Hf3TiGa4Sb4 (I4mm)

Hf3TiGa4Sb4 was derived from TiGaSb (P4/nmm) by replacing 75% of the Ti by Hf in an ordered pattern.

How was it computed?
We optimised the atoms and lattice with plane-wave r2SCAN in our DFT code, keeping the symmetry. For comparison we relaxed it with PBEsol (our DFT code) and the machine-learned potential PET-OMat-S.

Computing times, on virtual CPUs of a shared AMD EPYC server
Method | k-points | One run
r2SCAN (our DFT code) | 6×6×6 | 1.9 min on 1 CPU
PBEsol (our DFT code) | 6×6×6 | 71 s on 1 CPU
OFR2 (VASP) | 6×6×6 | not given
r2SCAN+SOC (our DFT code) | 6×6×6 | 1.7 min on 4 CPUs
PET-OMat-S | n/a | under 1 s on 1 CPU
PBEsol+DMFT (w2dynamics) | 6×6×6 | not given
One run is the wall time to compute the 12-atom cell from scratch, at fixed geometry with those k-points, plus any analysis of its bands, orbitals and charges, which differs between methods. DMFT's k-points and times are for primitive cells, which can have fewer atoms, and one run covers its bands and all the iterations of its loop.

The density of states is a broadened average over interpolated bands, and can be 20% or more from the value at the Fermi level itself.

Where are the atoms?
{"space_group": "I4mm (No. 107)", "abc_angstrom": [5.414, 5.414, 16.988], "angles": [90, 90, 90], "sites": [["Hf", "4b", 0, 0.5, 0.3789], ["Hf", "2a", 0, 0, 0.6185], ["Ti", "2a", 0, 0, 0.1179], ["Ga", "8c", 0.2477, 0.2477, 0.2478], ["Sb", "4b", 0, 0.5, 0.0674], ["Sb", "2a", 0, 0, 0.4382], ["Sb", "2a", 0, 0, 0.9415]]}

What does the calculation predict?
Formation energy (eV/atom): r2SCAN gives −0.361, PBEsol gives −0.380, PET-OMat-S gives −0.321
Volume per atom (Å³): r2SCAN gives 20.75, PBEsol gives 20.18, PET-OMat-S gives 21.15
Bulk modulus (GPa): PBEsol gives 100, PET-OMat-S gives 82
Density of states within 0.4 eV of E_F (states/eV per atom): r2SCAN gives 0.69, PBEsol gives 0.72
Shear modulus (GPa): PBEsol gives 46, PET-OMat-S gives 35

It has no band gap in r2SCAN, and the states at the Fermi level are mainly Hf d and Ga p. Dynamical mean-field theory (PBEsol+DMFT in w2dynamics; U = 3.7 eV and J = 0.57 eV on Ti d; a static U of 2 eV on Sb p) describes the paramagnet at 600 K. Such results depend on U and J, and some true Mott insulators stay metals. The paramagnet is a Fermi liquid. It has a mass enhancement of 1.1 and no large unscreened d moment.

What is known of its stability?
At 0 K, r2SCAN finds no imaginary vibration at the zone centre. Its r2SCAN energy of mixing from TiGaSb and HfGaSb in the P4/nmm structure is +8 meV/atom.